Na2RuBr6 (Fm-3m)

This crystal was derived from K2RuBr6 (Fm-3m) by replacing K by Na.

We optimised the atoms and lattice with plane-wave r2SCAN in our DFT code, keeping the symmetry. For comparison we relaxed it with PBEsol (our DFT code) and the machine-learned potential SevenNet-l3i5.

Computing times, on virtual CPUs of a shared AMD EPYC server
Method | k-points | One run
r2SCAN (our DFT code) | 6×6×6 | 45 s on 1 CPU
PBEsol (our DFT code) | 6×6×6 | 29 s on 1 CPU
LAK (VASP) | 6×6×6 | not given
OFR2 (VASP) | 6×6×6 | not given
SevenNet-l3i5 | n/a | under 1 s on 1 CPU
PBEsol+DMFT (w2dynamics) | 6×6×6 | not given
One run is the wall time to compute the 9-atom cell from scratch, at fixed geometry with those k-points, plus any analysis of its bands, orbitals and charges, which differs between methods. DMFT's k-points and times are for primitive cells, which can have fewer atoms, and one run covers its bands and all the iterations of its loop.

A machine-learned potential finds that this structure, once disturbed, distorts and gains at least 72 meV per atom. r2SCAN often misses the gap of magnetic compounds like this one. The formation energy's elemental references include the Br2 molecule. The density of states is a broadened average over interpolated bands, and can be 20% or more from the value at the Fermi level itself. Bulk Na2RuBr6 was computed with parallel spins. At its relaxed geometry under PBEsol, the lower of two antiparallel starts ends within 15 meV per magnetic atom, so the true order is left open.

Property | r2SCAN | PBEsol | SevenNet-l3i5
Formation energy (eV/atom) | −1.038 | −0.902 | −0.857
Spin moment per atom (μB) | 0.22 | 0.22 | n/a
Volume per atom (Å³) | 29.10 | 27.70 | 29.94
Density of states at E_F (states/eV per atom) | 0.56 | 0.50 | n/a

It has no band gap in r2SCAN, and the states at the Fermi level are mainly Ru d and Br p. The hybrid HSE06 in our DFT code has no result, as its electronic state failed the program's own checks. The hybrid HSE06 in the program VASP has no result, as it failed a test of convergence. Dynamical mean-field theory (PBEsol+DMFT in w2dynamics; U = 4.8 eV and J = 0.62 eV on Ru d; a static U of 3 eV on Br p) describes the paramagnet at 600 K. Such results depend on U and J, and some true Mott insulators stay metals. The paramagnet is a bad metal, in which d electrons of Ru scatter too strongly to form quasiparticles, so it has no mass enhancement. It has unscreened d moments of up to 1.7 μB.

At 0 K, r2SCAN finds it unstable, with imaginary vibration at the zone centre (down to 97i cm⁻¹).

The crystal is cubic (Fm-3m). Its primitive cell in POSCAR format:
Na2RuBr6
1.0
0 5.0778 5.0778
5.0778 0 5.0778
5.0778 5.0778 0
Na Br Ru
2 6 1
Direct
0.25 0.25 0.25
0.75 0.75 0.75
0.756 0.244 0.244
0.244 0.756 0.756
0.244 0.756 0.244
0.756 0.244 0.756
0.244 0.244 0.756
0.756 0.756 0.244
0 0 0